Relaxed structures: Na3Li3CdBr8

Biaxial strain was applied to Na3Li3CdBr8 in the (100) plane. Positive strain is tensile. Indices refer to the conventional cell of the ordered crystal (C2/m). On the cubic axes of the simpler crystal in which Na and Li aren't told apart, (100) is of the type {110}. The atoms and the rest of the lattice relaxed, so that the only stress is the imposed one.

Na3Li3CdBr8 (C2/m), -1.5% biaxial strain in the (100) plane, relaxed in PBEsol:
{"group": "C2/m", "cell": {"a": 11.368, "b": 11.225, "c": 7.855, "beta": 133.61}, "sites": [["Br", "4g", 0, 0.2462, 0], ["Br", "4h", 0, 0.2429, 0.5], ["Br", "4i", 0.2331, 0, 0.4849], ["Br", "4i", 0.2362, 0, 0.9841], ["Cd", "2a", 0, 0, 0], ["Li", "2c", 0, 0, 0.5], ["Li", "4e", 0.25, 0.25, 0], ["Na", "2d", 0, 0.5, 0.5], ["Na", "4f", 0.25, 0.25, 0.5]]}

Na3Li3CdBr8 (C2/m), -0.75% biaxial strain in the (100) plane, relaxed in PBEsol:
{"group": "C2/m", "cell": {"a": 11.375, "b": 11.31, "c": 7.915, "beta": 134.0}, "sites": [["Br", "4g", 0, 0.2447, 0], ["Br", "4h", 0, 0.2429, 0.5], ["Br", "4i", 0.2335, 0, 0.4848], ["Br", "4i", 0.2363, 0, 0.9847], ["Cd", "2a", 0, 0, 0], ["Li", "2c", 0, 0, 0.5], ["Li", "4e", 0.25, 0.25, 0], ["Na", "2d", 0, 0.5, 0.5], ["Na", "4f", 0.25, 0.25, 0.5]]}

Na3Li3CdBr8 (C2/m), +0.75% biaxial strain in the (100) plane, relaxed in PBEsol:
{"group": "C2/m", "cell": {"a": 11.399, "b": 11.481, "c": 8.034, "beta": 134.74}, "sites": [["Br", "4g", 0, 0.2416, 0], ["Br", "4h", 0, 0.2428, 0.5], ["Br", "4i", 0.2341, 0, 0.4842], ["Br", "4i", 0.2365, 0, 0.986], ["Cd", "2a", 0, 0, 0], ["Li", "2c", 0, 0, 0.5], ["Li", "4e", 0.25, 0.25, 0], ["Na", "2d", 0, 0.5, 0.5], ["Na", "4f", 0.25, 0.25, 0.5]]}

Na3Li3CdBr8 (C2/m), +1.5% biaxial strain in the (100) plane, relaxed in PBEsol:
{"group": "C2/m", "cell": {"a": 11.414, "b": 11.567, "c": 8.056, "beta": 134.84}, "sites": [["Br", "4g", 0, 0.2402, 0], ["Br", "4h", 0, 0.2574, 0.5], ["Br", "4i", 0.2494, 0, 0.4838], ["Br", "4i", 0.2499, 0, 0.0132], ["Cd", "2a", 0, 0, 0], ["Li", "2d", 0, 0.5, 0.5], ["Li", "4e", 0.25, 0.25, 0], ["Na", "2c", 0, 0, 0.5], ["Na", "4f", 0.25, 0.25, 0.5]]}

Na3Li3CdBr8 (C2/m), +1.5% biaxial strain in the (100) plane, other dimensions held, relaxed in PBEsol:
{"group": "C2/m", "cell": {"a": 11.47, "b": 11.567, "c": 8.094, "beta": 134.8}, "sites": [["Br", "4g", 0, 0.2402, 0], ["Br", "4h", 0, 0.2427, 0.5], ["Br", "4i", 0.233, 0, 0.4816], ["Br", "4i", 0.2356, 0, 0.9864], ["Cd", "2a", 0, 0, 0], ["Li", "2c", 0, 0, 0.5], ["Li", "4e", 0.25, 0.25, 0], ["Na", "2d", 0, 0.5, 0.5], ["Na", "4f", 0.25, 0.25, 0.5]]}
